Mg5InZn (P4/mmm)

This crystal was derived from Mg5InAl (P4/mmm) by replacing Al by Zn.

Method
We optimised the atoms and lattice with plane-wave r2SCAN in our DFT code, keeping the symmetry. For comparison we relaxed it with PBEsol (our DFT code) and the machine-learned potential SevenNet-0.

Computing times, on virtual CPUs of a shared AMD EPYC server
Method | k-points | One run
r2SCAN (our DFT code) | 8×8×5 | 42 s on 1 CPU
PBEsol (our DFT code) | 8×8×5 | 20 s on 1 CPU
SCAN+rVV10 (VASP) | 8×8×5 | not given
r2SCAN+D3(BJ) (our DFT code) | 8×8×5 | 27 s on 1 CPU
HSE06 (our DFT code) | 7×7×4 | 39 s on 4 CPUs
SevenNet-0 | n/a | under 1 s on 1 CPU
One run is the wall time to compute the 7-atom cell from scratch, at fixed geometry with those k-points, plus any analysis of its bands, orbitals and charges, which differs between methods.

The resistivity is only the part that phonons cause in a perfect, ordered crystal, by the Boltzmann equation with harmonic phonons and no thermal expansion. In tests, half of 74 compounds measured 1.1 to 2 times r2SCAN's value, or 1.2 to 2.1 times PBEsol's, in part from their defects. A quarter measured more, carbides often several times as much, and a few about a third less than was computed. The mean over directions is the inverse of the mean conductivity, and is near a polycrystal's value.

Structure
The crystal is tetragonal (P4/mmm). Its primitive cell in extended XYZ format, in Å:
7
Lattice="4.5477 0 0 0 4.5477 0 0 0 7.4841" pbc="T T T"
Mg 0 0 0
Mg 0 2.274 2.181
Mg 0 2.274 5.303
Mg 2.274 0 2.181
Mg 2.274 0 5.303
Zn 2.274 2.274 3.742
In 2.274 2.274 0

Properties
Property | Method and value
Formation energy (eV/atom) | r2SCAN gives −0.033, PBEsol gives −0.025, SevenNet-0 gives −0.016
Volume per atom (Å³) | r2SCAN gives 22.11, PBEsol gives 21.95, SevenNet-0 gives 22.90
Resistivity from phonons at 300 K (mean over directions), in μΩ cm | r2SCAN gives 6.87, PBEsol gives 6.68
Bulk modulus (GPa) | PBEsol gives 41, SevenNet-0 gives 38

It has no band gap in r2SCAN. It has none in HSE06 either.

Stability
At 0 K, r2SCAN finds no imaginary vibration in a supercell of 126 atoms.